Relaxed structures: FeCoSi4

Films of FeCoSi4 with (11-20) faces were cut to different thicknesses. Each has the bulk's composition, and bare surfaces. Indices refer to the conventional cell of the ordered crystal (R-3m). On the cubic axes of the simpler crystal in which Fe and Co aren't told apart, (11-20) is of the type {110}. The in-plane lattice was held at the bulk's, and all atoms relaxed.

FeCoSi4 (R-3m), relaxed in PBEsol (VASP):
{"group": "R-3m", "cell": {"a": 3.769, "c": 18.435}, "sites": [["Co", "3b", 0, 0, 0.5], ["Fe", "3a", 0, 0, 0], ["Si", "6c", 0, 0, 0.1253], ["Si", "6c", 0, 0, 0.3748]]}

The (11-20) surface of FeCoSi4 (R-3m), 3.8 Å film, relaxed in PBEsol (VASP) (doubtful):
12
Lattice="6.5188 -0.001 0 -2.1787 6.1545 0 0 0 14.8898" pbc="T T F"
Co 3.259 0 6.431
Fe -1.089 3.077 6.408
Si 3.226 2.318 6.59
Si 1.114 3.836 6.59
Si 5.425 0.765 6.653
Si -1.085 5.389 6.653
Si 0.004 2.311 8.237
Si 4.336 3.842 8.237
Si 2.203 0.759 8.3
Si 2.137 5.395 8.3
Fe 0 0 8.482
Co 2.17 3.077 8.459

The (11-20) surface of FeCoSi4 (R-3m), 5.7 Å film, relaxed in PBEsol (VASP) (doubtful):
18
Lattice="6.5188 -0.001 0 -2.1787 6.1545 0 0 0 16.7797" pbc="T T F"
Fe -1.089 3.077 6.438
Co 3.259 0 6.504
Si 5.39 0.817 6.635
Si 3.28 2.304 6.58
Si 1.06 3.85 6.58
Si -1.05 5.337 6.635
Fe 0 0 8.39
Si 2.186 0.773 8.39
Si -0.035 2.344 8.39
Co 2.17 3.077 8.39
Si 4.375 3.809 8.39
Si 2.154 5.38 8.39
Si 5.39 0.817 10.145
Si -1.05 5.337 10.145
Si 3.28 2.304 10.2
Si 1.06 3.85 10.2
Co 3.259 0 10.276
Fe -1.089 3.077 10.341

The (11-20) surface of FeCoSi4 (R-3m), 7.6 Å film, relaxed in PBEsol (VASP) (doubtful):
24
Lattice="6.5188 -0.001 0 -2.1787 6.1545 0 0 0 18.6695" pbc="T T F"
Fe -1.089 3.077 6.39
Co 3.259 0 6.464
Si 5.402 0.796 6.635
Si 3.253 2.312 6.56
Si 1.087 3.841 6.56
Si -1.062 5.357 6.635
Si -0.021 2.334 8.316
Si 4.361 3.82 8.316
Fe 0 0 8.436
Si 2.184 0.772 8.357
Co 2.17 3.077 8.426
Si 2.156 5.382 8.357
Co 3.259 0 10.244
Fe -1.089 3.077 10.233
Si 3.246 2.304 10.312
Si 1.094 3.849 10.312
Si 5.451 0.743 10.354
Si -1.111 5.411 10.354
Si 0.027 2.28 12.035
Si 4.313 3.873 12.035
Si 2.176 0.764 12.11
Si 2.164 5.389 12.11
Co 2.17 3.077 12.206
Fe 0 0 12.279
